Relaxed structures: Fe2S3O12

In Fe2S3O12, one Fe atom in 4 (site 2 of 2) was replaced by Al or Co. All runs used one cell of 34 atoms, in which the atoms and the lattice relaxed.

Al substituting for Fe (site 2 of 2) in Fe2S3O12 (R-3), 1 in 4, spin-polarized, relaxed in PBEsol (VASP):
{"group": "R3", "cell": {"a": 8.203, "c": 22.171}, "sites": [["Al", "3a", 0, 0, 0.3488], ["Fe", "3a", 0, 0, 0.1431], ["Fe", "3a", 0, 0, 0.6486], ["Fe", "3a", 0, 0, 0.8554], ["O", "9b", 0.0006, 0.8014, 0.1935], ["O", "9b", 0.0373, 0.2122, 0.0908], ["O", "9b", 0.0752, 0.2241, 0.7014], ["O", "9b", 0.0773, 0.2155, 0.3973], ["O", "9b", 0.1487, 0.4501, 0.4722], ["O", "9b", 0.1596, 0.691, 0.58], ["O", "9b", 0.1861, 0.7493, 0.2659], ["O", "9b", 0.1949, 0.7441, 0.9667], ["S", "9b", 0.0449, 0.3704, 0.4152], ["S", "9b", 0.0508, 0.6728, 0.9184]]}

Co substituting for Fe (site 2 of 2) in Fe2S3O12 (R-3), 1 in 4, spin-polarized, relaxed in PBEsol (VASP):
{"group": "R3", "cell": {"a": 8.236, "c": 22.371}, "sites": [["Co", "3a", 0, 0, 0.6501], ["Fe", "3a", 0, 0, 0.1445], ["Fe", "3a", 0, 0, 0.3505], ["Fe", "3a", 0, 0, 0.8562], ["O", "9b", 0.0145, 0.2074, 0.1939], ["O", "9b", 0.0303, 0.8262, 0.0895], ["O", "9b", 0.0829, 0.8527, 0.3989], ["O", "9b", 0.0856, 0.8617, 0.7019], ["O", "9b", 0.14, 0.6777, 0.4729], ["O", "9b", 0.1603, 0.4583, 0.5768], ["O", "9b", 0.1898, 0.4413, 0.9648], ["O", "9b", 0.1907, 0.4392, 0.2676], ["S", "9b", 0.004, 0.715, 0.7489], ["S", "9b", 0.0438, 0.3769, 0.9177]]}
